Orthorhombic InAsS3 from first principles

The starting structure is a calculated one from the Alexandria database (agm003721993).

Structure relaxed by r2SCAN+D3(BJ) in our DFT code. Relaxed separately: the hybrid HSE06+D3(BJ) (our DFT code) and rVV10 (our DFT code).

Computing times, on virtual CPUs of a shared AMD EPYC server
Method | k-points | One run
r2SCAN+D3(BJ) (our DFT code) | 7×4×7 | 2 min on 1 CPU
r2SCAN+D3(BJ) (VASP) | 7×4×7 | not given
rVV10 (our DFT code) | 7×4×7 | 86 s on 1 CPU
r2SCAN+rVV10 (VASP) | 7×4×7 | not given
TASK (VASP) | 7×4×7 | not given
DD-r2SCANH+SOC (our DFT code) | 4×2×4 | 6.1 min on 6 CPUs
HSE06+D3(BJ) (our DFT code) | 4×3×4 | 76 s on 2 CPUs
One run is the wall time to compute the 10-atom cell from scratch, at fixed geometry with those k-points, plus any analysis of its bands, orbitals and charges, which differs between methods. One run of DD-r2SCANH+SOC (our DFT code) leaves out the run for its permittivity. Semilocal runs correct the energies, forces and stresses of HSE06+D3(BJ) (our DFT code) for a coarse k-mesh, and a single run's time leaves them out.

The formation energy's elemental references include the S8 molecule. HSE06+D3(BJ) (our DFT code): In tests on layered crystals, this functional made a layer's own lattice about 1% too small, and put the layers about 3% too close. The HSE06+D3(BJ) k-mesh is coarse, which can put its gap about 0.05 eV off.

The crystal is orthorhombic (Cmc21). Its primitive cell in POSCAR format:
InAsS3
1.0
3.6879 0 0
0 0 6.3095
1.844 -9.3388 0
S As In
6 2 2
Direct
0.0803 0.8416 0.8393
0.9197 0.3416 0.1607
0.2505 0.1497 0.499
0.7495 0.6497 0.501
0.4137 0.8218 0.1727
0.5863 0.3218 0.8273
0.3546 0.5005 0.2908
0.6454 0.0005 0.7092
0.164 0.4996 0.6721
0.836 0.9996 0.3279

In has 6 S at 2.60 to 2.74 Å; As has 6 S at 2.31 to 2.95 Å.

Property | r2SCAN+D3(BJ) | HSE06+D3(BJ) | rVV10
Band gap (eV) | 1.13 | 1.39 | 0.95
Formation energy (eV/atom) | −0.503 | −0.501 | −0.440
Volume per atom (Å³) | 21.73 | 20.72 | 22.66
Harmonic-mean electron mass (m_e) | 0.432 | 0.395 | 0.283
Harmonic-mean hole mass (m_e) | 0.66 | 0.57 | 0.80
Highest TO phonon at Γ (cm⁻¹) | 346 | 363 | 318

In r2SCAN+D3(BJ) the gap is indirect; the valence edge is mainly S p and As s; the conduction edge is mainly As p and S p.

At 0 K, r2SCAN+D3(BJ) finds no imaginary vibration at the zone centre, though rVV10 finds it unstable against strain.